Ti5AgIn4 (P4/mmm)

This crystal was built from Hf5AgIn4 (P4/mmm) by replacing Hf by Ti.

Method
VASP relaxed the cell in r2SCAN, with PBE PAW potentials (Ti_sv, Ag, In_d), a 450 eV cutoff, Gaussian smearing of 0.1 eV. A copy was also relaxed with PBEsol (VASP), the machine-learned potential PET-OMat-S and SOGGA (VASP).

Computing times, on virtual CPUs of a shared Intel Xeon server
Method | k-points | One run
r2SCAN (VASP) | 10×10×2 | 74 s on 12 CPUs
PBEsol (VASP) | 10×10×2 | 2.2 min on 4 CPUs
SOGGA (VASP) | 10×10×2 | 2.4 min on 4 CPUs
PET-OMat-S | n/a | under 1 s on 1 CPU
One run is the wall time to compute the 10-atom cell from scratch, at fixed geometry with those k-points, plus any analysis of its bands, orbitals and charges, which differs between methods.

SOGGA is a GGA for solids, which keeps the gradient expansion to second order. The density of states is a broadened average over interpolated bands, and can be 20% or more from the value at the Fermi level itself.

Structure
The crystal is tetragonal, P4/mmm (No. 123), with a = 2.967 Å, c = 21.078 Å. Its sites are Ag 1d (1/2, 1/2, 1/2); In 2h (1/2, 1/2, 0.1020), 2h (1/2, 1/2, 0.3055); Ti 1a (0, 0, 0), 2g (0, 0, 0.2039), 2g (0, 0, 0.4067).

Properties
Method | Formation energy (eV/atom) | Volume per atom (Å³) | Bulk modulus (GPa) | Density of states at E_F (states/eV per atom)
r2SCAN | −0.184 | 18.55 | n/a | 0.80
PBEsol | −0.169 | 18.01 | n/a | 0.87
PET-OMat-S | −0.114 | 18.85 | 94 | n/a
SOGGA | −0.185 | 17.87 | n/a | 0.86

It has no band gap in r2SCAN, and the states at the Fermi level are mainly Ti d.

Stability
At 0 K, PET-OMat-S finds no imaginary vibration in a supercell of 40 atoms.